Relaxed structures: InGa3N4

In InGa3N4, every Ga atom was replaced by Al or Sc. Each began in the structure of InGa3N4, and the atoms and the lattice relaxed within its symmetry.

InSc3N4 (Pmm2), relaxed in PBEsol (VASP):
{"group": "Pmm2", "cell": {"a": 3.712, "b": 4.529, "c": 6.45}, "sites": [["In", "1b", 0, 0.5, 0.6639], ["N", "1a", 0, 0, 0.6661], ["N", "1b", 0, 0.5, 0.3232], ["N", "1c", 0.5, 0, 0.1681], ["N", "1d", 0.5, 0.5, 0.844], ["Sc", "1a", 0, 0, 0.3333], ["Sc", "1c", 0.5, 0, 0.8341], ["Sc", "1d", 0.5, 0.5, 0.1673]]}

InSc3N4 (Pm), held on the lattice of InGa3N4, relaxed in PBEsol (VASP):
{"group": "Pm", "cell": {"a": 5.321, "b": 3.26, "c": 5.685, "beta": 90.12}, "sites": [["In", "1a", 0.4989, 0, 0.6637], ["N", "1a", 0.1104, 0, 0.6657], ["N", "1a", 0.6278, 0, 0.325], ["N", "1b", 0.1232, 0.5, 0.1675], ["N", "1b", 0.6294, 0.5, 0.8426], ["Sc", "1a", 0.0045, 0, 0.3322], ["Sc", "1b", 0.0049, 0.5, 0.8359], ["Sc", "1b", 0.501, 0.5, 0.1675]]}
